RbNiAlF6 (Imma)

The starting structure is Materials Project mp-1219582.

Method
VASP relaxed the atoms and the lattice in PBE+U, with PBE PAW potentials (F, Al, Ni_pv, Rb_sv), a 520 eV cutoff, Gaussian smearing of 0.05 eV, U = 6.2 eV on Ni d and 4×4×4 k-points along the computed cell's own vectors. r2SCAN was run once at that geometry, with no U, from the same starting spins. The spins are collinear and spin–orbit coupling is left out, so no moment has an orbital part. An atom's moment is the part within a sphere round it, so the atoms' moments needn't add up to the cell's. In a test, such moments on V to Ni lay typically 0.2 to 0.4 μB from measured ordered moments. In a test, a search of spin orders like the one below ended with antiparallel spins for three in four known antiferromagnets, and with parallel ones for seven in eight ferromagnets.

Computing times, on virtual CPUs of a shared server
Method | k-points | Work | Runs | Total CPU time
PBE+U (VASP) | 4×4×4 | 1 cell of 18 atoms, relaxed | 5 | 1.9 h
r2SCAN (VASP) | 4×4×4 | 1 cell of 18 atoms, fixed geometry | 1 | 62 min
A total includes any relaxation, mostly from another method's geometry, and further runs for band edges, spin states, other properties or references, whose cells and meshes can differ.

The PBE+U formation energy is against the pure elements, each relaxed by the same method but with no U on Ni. It includes the fitted corrections of Wang et al. (2021) that the Materials Project uses: −0.462 eV for each F and −2.541 eV for each Ni. In a test on known compounds, such values lay typically 0.05 eV per atom from measured enthalpies, and over 0.18 in one case of ten. It doesn't show whether the crystal is stable against other compounds.

Structure
The crystal is orthorhombic (Imma). Its 18-atom cell in JSON:
{"lattice_angstrom": [[-3.5562, 3.6044, 5.0522], [3.5562, -3.6044, 5.0522], [3.5562, 3.6044, -5.0522]], "species": ["F", "F", "F", "F", "F", "F", "F", "F", "F", "F", "F", "F", "Al", "Al", "Ni", "Ni", "Rb", "Rb"], "fractional": [[0.0472, 0.7972, 0.25], [0.6647, 0.4147, 0.25], [0.0566, 0.8386, 0.6409], [0.6977, 0.4158, 0.8591], [0.6977, 0.8386, 0.282], [0.0566, 0.4158, 0.218], [0.9528, 0.2028, 0.75], [0.3353, 0.5853, 0.75], [0.9434, 0.1614, 0.3591], [0.3023, 0.5842, 0.1409], [0.3023, 0.1614, 0.718], [0.9434, 0.5842, 0.782], [0.0, 0.5, 0.0], [0.0, 0.0, 0.5], [0.5, 0.5, 0.0], [0.0, 0.5, 0.5], [0.6245, 0.8745, 0.75], [0.3755, 0.1255, 0.25]]}

Spin moments in μB, in the same order of atoms:
PBE+U: 0.00 0.00 −0.02 0.02 0.02 −0.02 0.00 0.00 −0.02 0.02 0.02 −0.02 0.00 0.00 1.84 −1.84 0.00 0.00
r2SCAN: 0.00 0.00 −0.03 0.03 0.03 −0.03 0.00 0.00 −0.03 0.03 0.03 −0.03 0.00 0.00 1.77 −1.77 0.00 0.00

Results
Net spin moment of the 18-atom cell: PBE+U gives 0.00 μB, r2SCAN gives 0.00 μB
Formation energy: PBE+U gives −3.244 eV/atom
Volume: PBE+U gives 14.39 Å³ per atom

In PBE+U the state given has antiparallel spins that cancel, and a gap at the computed k-points. Its spins started with sizes of 3 μB on Ni. The crystal was first relaxed from a start with parallel spins, and one other pattern of signs was then tried at that geometry. That lay 4 meV per atom of Ni below the first state, so it was relaxed in its turn and is the one given. The first had parallel spins, with a net moment of 4.00 μB for this cell. So small a difference leaves the true order open. The relaxation kept the symmetry of the atoms and their starting spins. Any distortions of under 0.02 Å were then averaged out.